Crystal record: Tl3Ga3Se5Te (Cm)

Tl3Ga3Se5Te was modelled from In3Ga3Se5Te (Cm; itself made from InSe by substitution) by replacing In by Tl.

How was it computed?
Our DFT code relaxed the cell in PBE+D3(BJ), with our DFT code's soft PAW datasets, plane waves to 420 eV, Gaussian smearing of 0.1 eV. That geometry also served for the hybrid HSEsol (our DFT code). A copy was also relaxed with the machine-learned potential PET-OMAD-S+D3(BJ).

Computing times, on virtual CPUs of a shared Intel Xeon (Granite Rapids) server
Method | k-points | One run
PBE+D3(BJ) (our DFT code) | 8×4×8 | 4.4 min on 4 CPUs
r2SCAN+rVV10 (our DFT code) | 8×4×8 | 87 s on 8 CPUs
HSEsol (our DFT code) | 4×2×4 | 5 min on 6 CPUs
PET-OMAD-S+D3(BJ) | n/a | under 1 s on 1 CPU
One run is the wall time to compute the 12-atom cell from scratch, at fixed geometry with those k-points, plus any analysis of its bands, orbitals and charges, which differs between methods.

Spin-orbit coupling is left out of the properties listed below, though the crystal holds Te and Tl.

What does the calculation predict?
Property | PBE+D3(BJ) | HSEsol | PET-OMAD-S+D3(BJ)
Band gap (eV) | 0.04 | 0.45 | n/a
Formation energy (eV/atom) | −0.317 | n/a | −0.280
Volume per atom (Å³) | 28.45 | n/a | 26.37
Bulk modulus (GPa) | n/a | n/a | 34

The PBE+D3(BJ) gap is so narrow that the bands may be crossed or inverted. The hybrid HSE06@PBE in the program GPAW has no result, as it needs a gap in the underlying bands, and they have none.

What is known of its stability?
At 0 K, PET-OMAD-S+D3(BJ) finds no imaginary vibration in a supercell of 48 atoms.

Where are the atoms?
The crystal is monoclinic, Cm (No. 8), with a = 20.049 Å, b = 3.992 Å, c = 9.423 Å, β = 115.1°. Its sites are Ga 2a (0.9984, 0, 0.015), 2a (0.7529, 0, 0.131), 2a (0.3346, 0, 0.685); Se 2a (0.4160, 0, 0.969), 2a (0.5533, 0, 0.615), 2a (0.0739, 0, 0.293), 2a (0.2206, 0, 0.961), 2a (0.8841, 0, 0.280); Tl 2a (0.0640, 0, 0.822), 2a (0.6718, 0, 0.296), 2a (0.4019, 0, 0.496); Te 2a (0.7437, 0, 0.649).